Crystal record: Sn2ZnO3 (P21/m)

The starting structure is that of SnO (P4/nmm), with 1/3 of the Sn replaced by Zn in one ordered arrangement.

PBE+D3(BJ): plane-wave DFT (VASP), gave the structure
HSE06@PBE: hybrid DFT (GPAW), at the PBE+D3(BJ) geometry

Computing times, on virtual CPUs of a shared server
Method | k-points | One run
PBE+D3(BJ) (VASP) | 4×6×3 | not given
HSE06@PBE (GPAW) | 2×3×2 | 2.1 min on 6 CPUs
One run is the wall time to compute the 12-atom cell from scratch, at fixed geometry with those k-points, plus any analysis of its bands, orbitals and charges, which differs between methods.

The HSE06@PBE k-mesh misses a band edge, which was reached by a step of 0.33 eV along the PBE+D3(BJ) bands. In PBE+D3(BJ), the conduction edge lies off the points of symmetry and was only roughly located, which at times puts the electron mass 10% or more off.

Property | PBE+D3(BJ) | HSE06@PBE
Band gap (eV) | 0.74 | 1.26
Formation energy (eV/atom) | −1.235 | n/a
Volume per atom (Å³) | 17.22 | n/a
Harmonic-mean electron mass (m_e) | 0.516 | n/a
Harmonic-mean hole mass (m_e) | 0.84 | n/a
Highest TO phonon at Γ (cm⁻¹) | 536 | n/a

In PBE+D3(BJ) the gap is indirect; the valence edge is mainly Sn s and O p.

At 0 K, PBE+D3(BJ) finds no imaginary vibration at the zone centre.

Monoclinic, P21/m (No. 11), with a = 5.983 Å, b = 4.018 Å, c = 8.687 Å, β = 98.4°
O 2e (0.254, 3/4, 0.241), 2e (0.116, 1/4, 0.424), 2e (0.438, 1/4, 0.089)
Zn 2e (0.144, 3/4, 0.449)
Sn 2e (0.412, 1/4, 0.831), 2e (0.098, 1/4, 0.165)

Zn has 4 O at 2.01 to 2.03 Å; Sn has 4 O at 2.18 to 2.27 Å.